Relaxed structures: ZrMo2

In ZrMo2, every Mo atom was replaced by V or W. Each began in the structure of ZrMo2, and the atoms and the lattice relaxed within its symmetry.

ZrMo2 (Fd-3m), relaxed in PBEsol (VASP):
{"group": "Fd-3m", "origin": 2, "cell": {"a": 7.537}, "sites": [["Mo", "16d", 0, 0, 0.5], ["Zr", "8a", 0.125, 0.125, 0.125]]}

ZrW2 (Fd-3m), relaxed in PBEsol (VASP):
{"group": "Fd-3m", "origin": 2, "cell": {"a": 7.583}, "sites": [["W", "16d", 0, 0, 0.5], ["Zr", "8a", 0.125, 0.125, 0.125]]}

ZrW2 (Fd-3m), relaxed in r2SCAN (VASP):
{"group": "Fd-3m", "origin": 2, "cell": {"a": 7.607}, "sites": [["W", "16d", 0, 0, 0.5], ["Zr", "8a", 0.125, 0.125, 0.125]]}

ZrV2 (Fd-3m), held on the lattice of ZrMo2, relaxed in PBEsol (VASP):
{"group": "Fd-3m", "origin": 2, "cell": {"a": 7.537}, "sites": [["V", "16d", 0, 0, 0.5], ["Zr", "8a", 0.125, 0.125, 0.125]]}

ZrV2 (Fd-3m), held on the lattice of ZrMo2, relaxed in r2SCAN (VASP):
{"group": "Fd-3m", "origin": 2, "cell": {"a": 7.6}, "sites": [["V", "16d", 0, 0, 0.5], ["Zr", "8a", 0.125, 0.125, 0.125]]}
